Relaxed structures: W

Biaxial strain was applied to pure W in the (001) plane. Positive strain is tensile. The atoms and the rest of the lattice relaxed, so that the only stress is the imposed one.

W (Im-3m), -1.5% biaxial strain in the (001) plane, relaxed in PBE (GPAW):
{"group": "I4/mmm", "cell": {"a": 3.134, "c": 3.221}, "sites": [["W", "2a", 0, 0, 0]]}

W (Im-3m), -3% biaxial strain in the (001) plane, relaxed in PBE (GPAW):
{"group": "I4/mmm", "cell": {"a": 3.086, "c": 3.262}, "sites": [["W", "2a", 0, 0, 0]]}

W (Im-3m), -4.5% biaxial strain in the (001) plane, relaxed in PBE (GPAW):
{"group": "I4/mmm", "cell": {"a": 3.038, "c": 3.318}, "sites": [["W", "2a", 0, 0, 0]]}

W (Im-3m), -4.5% biaxial strain in the (001) plane, other dimensions held, relaxed in PBE (GPAW):
{"group": "I4/mmm", "cell": {"a": 3.038, "c": 3.182}, "sites": [["W", "2a", 0, 0, 0]]}
